Cubic PbGe3Se4 from first principles

PbGe3Se4 was built from PbSe (Fm-3m) by replacing 75% of the Pb by Ge in an ordered pattern.

Method
The geometry is from PBE (GPAW, 550 eV cutoff) under symmetry constraints. Values from the machine-learned potential PET-OMAD-S and PBEsol (VASP) follow a separate relaxation.

Computing times, on virtual CPUs of a shared server
Method | k-points | One run
PBE (GPAW) | 4×4×4 | 28 s on 2 CPUs
PBEsol (VASP) | 4×4×4 | not given
HSE06 (PySCF) | 3×3×3 | not given
PET-OMAD-S | n/a | under 1 s on 1 CPU
One run is the wall time to compute the 8-atom cell from scratch, at fixed geometry with those k-points, plus any analysis of its bands, orbitals and charges, which differs between methods.

A machine-learned potential finds that this structure, once disturbed, distorts and gains at least 54 meV per atom.

Structure
The crystal is cubic (Pm-3m). Its primitive cell in POSCAR format:
PbGe3Se4
1.0
0 -5.8213 0
0 0 5.8213
-5.8213 0 0
Se Ge Pb
4 3 1
Direct
0.5 0.5 0.5
0.5 0 0
0 0.5 0
0 0 0.5
0 0 0
0 0.5 0.5
0.5 0 0.5
0.5 0.5 0

Ge has 6 Se at 2.91 Å; Pb has 6 Se at 2.91 Å.

Properties
Formation energy (eV/atom): PBE gives −0.242, PET-OMAD-S gives −0.252, PBEsol gives −0.263
Volume per atom (Å³): PBE gives 24.66, PET-OMAD-S gives 23.57, PBEsol gives 23.39
Bulk modulus (GPa): PBE gives 55, PET-OMAD-S gives 62, PBEsol gives 66
Shear modulus (GPa): PBE gives 37, PET-OMAD-S gives 29, PBEsol gives 41
Debye temperature from elasticity (K): PBE gives 276, PET-OMAD-S gives 243, PBEsol gives 289

It has no band gap in PBE.

Stability
The polar vibrations of monochalcogenides of Ge, Sn or Pb are sensitive to the pseudopotential, the basis and, with a narrow gap or none, the k-mesh. Under one functional, two programs can differ on them by tens of cm⁻¹, and even on whether the cell is stable, so a difference between methods needn't come from the functional. At 0 K, PBE finds it unstable, with imaginary vibration at the zone centre (down to 118i cm⁻¹).